Crystal record: MnNiAlO4 (Imma)

The starting structure is that of FeCrAlO4 (Imma), with Fe replaced by Mn, and Cr replaced by Ni.

Method
VASP relaxed the atoms and the lattice in PBE+U, with PBE PAW potentials (O, Al, Mn_pv, Ni_pv), a 520 eV cutoff, Gaussian smearing of 0.05 eV, U = 3.9 eV on Mn d, U = 6.2 eV on Ni d and 5×5×5 k-points along the computed cell's own vectors. r2SCAN was run once at that geometry, with no U, from the same starting spins. The spins are collinear and spin–orbit coupling is left out, so no moment has an orbital part. An atom's moment is the part within a sphere round it, so the atoms' moments needn't add up to the cell's. In a test, such moments on V to Ni lay typically 0.2 to 0.4 μB from measured ordered moments. In a test, a search of spin orders like the one below ended with antiparallel spins for three in four known antiferromagnets, and with parallel ones for seven in eight ferromagnets.

Computing times, on virtual CPUs of a shared server
Method | k-points | Work | Runs | Total CPU time
PBE+U (VASP) | 5×5×5 | 1 cell of 14 atoms, relaxed | 12 | 2.5 h
r2SCAN (VASP) | 5×5×5 | 1 cell of 14 atoms, fixed geometry | 1 | 21 min
A total includes any relaxation, mostly from another method's geometry, and further runs for band edges, spin states, other properties or references, whose cells and meshes can differ.

In a metal, r2SCAN tends to overstate moments. The PBE+U formation energy is against the pure elements, each relaxed by the same method but with no U on Mn or Ni. It includes the fitted corrections of Wang et al. (2021) that the Materials Project uses: −0.687 eV for each O, −1.668 eV for each Mn and −2.541 eV for each Ni. In a test on known compounds, such values lay typically 0.05 eV per atom from measured enthalpies, and over 0.18 in one case of ten. It doesn't show whether the crystal is stable against other compounds.

Structure
The crystal is orthorhombic (Imma). Its 14-atom cell in POSCAR format:
MnNiAlO4
1.0
-2.8852 2.9845 4.22
2.8852 -2.9845 4.22
2.8852 2.9845 -4.22
O Al Mn Ni
8 2 2 2
Direct
0.7718 0.7839 0.5121
0.7718 0.2597 0.9879
0.2282 0.2161 0.4879
0.2282 0.7403 0.0121
0.7764 0.2428 0.5336
0.2092 0.2428 0.9664
0.2236 0.7572 0.4664
0.7908 0.7572 0.0336
0 0.5 0
0 0 0.5
0.375 0.625 0.75
0.625 0.375 0.25
0 0 0
0.5 0 0.5

Spin moments in μB, in the same order of atoms:
PBE+U: −0.08 −0.08 −0.08 −0.08 0.00 0.00 0.00 0.00 0.01 0.01 4.28 4.28 1.66 1.66
r2SCAN: 0.03 0.03 0.03 0.03 0.06 0.06 0.06 0.06 0.01 0.01 4.11 4.11 1.42 1.42

Results
Net spin moment of the 14-atom cell: PBE+U gives 12.00 μB, r2SCAN gives 12.00 μB
Formation energy: PBE+U gives −2.224 eV/atom
Volume: PBE+U gives 10.38 Å³ per atom

In PBE+U the state given has parallel spins, and no gap or one of under 0.1 eV. Its spins started with sizes of 5 μB on Mn and 1 μB on Ni. The crystal was first relaxed from a start with parallel spins, and two other patterns of signs were then tried at that geometry. The first state is the one given. The nearest other had antiparallel spins that cancel, and lay 40 meV per atom of Mn or Ni above it. An order that wasn't tried may lie lower. The relaxation kept the symmetry of the atoms and their starting spins. Any distortions of under 0.02 Å were then averaged out.